Relaxed structures: AlSc2N3

The amount of Se in AlSc2N3 was varied, by putting it in place of one N atom (next to 1 Al and 5 Sc) in cells of 30 and 12 atoms. In each cell the atoms and the lattice relaxed.

Se substituting for N (next to 1 Al and 5 Sc) in AlSc2N3 (I4/mmm), 6.67% Se, relaxed in PBE (VASP):
30
Lattice="3.2502 6.5451 0.0145 6.5064 -3.2756 0.0079 -4.8908 -1.6435 -6.5344" pbc="T T T"
Al -1.678 -1.117 -6.527
N 3.424 -0.183 -6.507
N -3.108 0.161 -6.526
N -0.171 0.195 -6.511
Al 4.593 1.388 -6.512
Al 1.398 1.733 -6.498
N -0.109 3.075 -6.496
Al -1.562 1.686 -6.257
Sc 3.239 3.318 -4.732
N -1.646 -1.602 -4.588
N 1.638 -1.639 -4.63
N 4.886 1.573 -4.503
Sc 3.181 -3.273 -4.366
Sc 0.03 -0.02 -4.408
N 1.553 1.58 -4.432
Sc -0.002 3.293 -4.416
Sc 3.258 0.023 -4.342
N -1.644 1.659 -4.298
Sc 1.45 1.517 -2.158
Se 3.242 3.267 -2.239
Sc 1.522 5.073 -2.164
Sc 4.863 -1.639 -2.074
N 0.001 -0.054 -2.055
Sc 5.018 1.5 -2.076
N 6.44 3.242 -2.109
Sc 1.75 -1.516 -2.034
N 3.268 0.015 -1.948
N 6.516 -0.031 -1.926
N 4.77 -2.208 -0.086
Al 7.047 0.019 0

Se substituting for N (next to 1 Al and 5 Sc) in AlSc2N3 (I4/mmm), 6.67% Se, relaxed in r2SCAN (VASP):
30
Lattice="3.2438 6.5381 0.0149 6.4929 -3.2718 0.0074 -4.8807 -1.6424 -6.4989" pbc="T T T"
Al -1.667 -1.086 -6.492
N 3.428 -0.194 -6.471
N -3.085 0.179 -6.49
N -0.175 0.206 -6.476
Al 4.566 1.373 -6.476
Al 1.38 1.732 -6.463
N -0.116 3.054 -6.46
Al -1.558 1.685 -6.227
Sc 3.23 3.314 -4.716
N -1.643 -1.597 -4.579
N 1.638 -1.636 -4.616
N 4.878 1.569 -4.489
Sc 0.03 -0.021 -4.382
N 1.547 1.576 -4.412
Sc -0.002 3.289 -4.394
Sc 3.174 -3.27 -4.343
Sc 3.25 0.021 -4.316
N -1.64 1.657 -4.275
Se 3.237 3.266 -2.237
Sc 4.853 -1.639 -2.053
Sc 1.449 1.519 -2.143
Sc 5.007 1.5 -2.066
N 6.423 3.235 -2.093
Sc 1.519 5.065 -2.149
Sc 1.745 -1.513 -2.019
N 0.004 -0.055 -2.033
N 3.261 0.02 -1.923
N 6.505 -0.029 -1.902
N 4.75 -2.235 -0.086
Al 7.054 0.021 0.001

Se substituting for N (next to 1 Al and 5 Sc) in AlSc2N3 (I4/mmm), 16.7% Se, relaxed in PBE (VASP):
12
Lattice="-4.2853 3.6022 -0.0285 -4.2634 -3.578 -0.0607 2.2203 1.8209 5.6186" pbc="T T T"
N -2.698 1.891 0.033
N -3.06 -1.799 0.19
Al -3.435 0.17 0.324
Sc -5.334 -1.72 1.239
N -0.544 -0.132 1.669
N -4.619 0.171 1.725
Sc -5.975 1.732 1.871
Sc -3.933 -0.164 3.679
Se -2.333 1.928 3.7
Sc 0.021 0.193 3.794
N -2.617 -1.82 3.892
Al -5.86 1.691 5.533
